Relaxed structures: Cr2Rh2C

In Cr2Rh2C, every Rh atom was replaced by Co, Ni or Ir. Each began in the structure of Cr2Rh2C, and the atoms and the lattice relaxed within its symmetry.

Cr2Rh2C (R-3m), relaxed in r2SCAN (VASP):
{"group": "R-3m", "cell": {"a": 2.731, "c": 26.071}, "sites": [["C", "3a", 0, 0, 0], ["Cr", "6c", 0, 0, 0.3775], ["Rh", "6c", 0, 0, 0.1221]]}

Cr2Rh2C (R-3m), relaxed in vdW-DF2 (VASP):
{"group": "R-3m", "cell": {"a": 2.815, "c": 26.784}, "sites": [["C", "3a", 0, 0, 0], ["Cr", "6c", 0, 0, 0.3767], ["Rh", "6c", 0, 0, 0.1212]]}

Cr2Co2C (R-3m), spin-polarized, relaxed in PBEsol (VASP):
{"group": "R-3m", "cell": {"a": 2.638, "c": 24.611}, "sites": [["C", "3a", 0, 0, 0], ["Co", "6c", 0, 0, 0.1276], ["Cr", "6c", 0, 0, 0.3811]]}

Cr2Co2C (R-3m), spin-polarized, relaxed in vdW-DF2 (VASP):
{"group": "R-3m", "cell": {"a": 2.747, "c": 25.173}, "sites": [["C", "3a", 0, 0, 0], ["Co", "6c", 0, 0, 0.1273], ["Cr", "6c", 0, 0, 0.3805]]}

Cr2Ni2C (R-3m), relaxed in PBEsol (VASP):
{"group": "R-3m", "cell": {"a": 2.648, "c": 24.593}, "sites": [["C", "3a", 0, 0, 0], ["Cr", "6c", 0, 0, 0.3809], ["Ni", "6c", 0, 0, 0.1264]]}

Cr2Ni2C (R-3m), relaxed in vdW-DF2 (VASP):
{"group": "R-3m", "cell": {"a": 2.76, "c": 25.2}, "sites": [["C", "3a", 0, 0, 0], ["Cr", "6c", 0, 0, 0.3801], ["Ni", "6c", 0, 0, 0.1257]]}

Cr2Ir2C (R-3m), relaxed in r2SCAN (VASP):
{"group": "R-3m", "cell": {"a": 2.734, "c": 26.328}, "sites": [["C", "3a", 0, 0, 0], ["Cr", "6c", 0, 0, 0.3772], ["Ir", "6c", 0, 0, 0.1217]]}

Cr2Ir2C (R-3m), relaxed in PBEsol (VASP):
{"group": "R-3m", "cell": {"a": 2.716, "c": 26.185}, "sites": [["C", "3a", 0, 0, 0], ["Cr", "6c", 0, 0, 0.3771], ["Ir", "6c", 0, 0, 0.1219]]}

Cr2Ir2C (R-3m), relaxed in vdW-DF2 (VASP):
{"group": "R-3m", "cell": {"a": 2.816, "c": 27.064}, "sites": [["C", "3a", 0, 0, 0], ["Cr", "6c", 0, 0, 0.3765], ["Ir", "6c", 0, 0, 0.1207]]}

Cr2Ni2C (R-3m), held on the lattice of Cr2Rh2C, spin-polarized, relaxed in r2SCAN (VASP):
{"group": "R-3m", "cell": {"a": 2.731, "c": 26.071}, "sites": [["C", "3a", 0, 0, 0], ["Cr", "6c", 0, 0, 0.3793], ["Ni", "6c", 0, 0, 0.1264]]}

Cr2Ni2C (R-3m), held on the lattice of Cr2Rh2C, spin-polarized, relaxed in PBEsol (VASP):
{"group": "R-3m", "cell": {"a": 2.709, "c": 25.924}, "sites": [["C", "3a", 0, 0, 0], ["Cr", "6c", 0, 0, 0.3786], ["Ni", "6c", 0, 0, 0.1248]]}

Cr2Ni2C (R-3m), held on the lattice of Cr2Rh2C, spin-polarized, relaxed in vdW-DF2 (VASP):
{"group": "R-3m", "cell": {"a": 2.815, "c": 26.783}, "sites": [["C", "3a", 0, 0, 0], ["Cr", "6c", 0, 0, 0.3774], ["Ni", "6c", 0, 0, 0.1235]]}
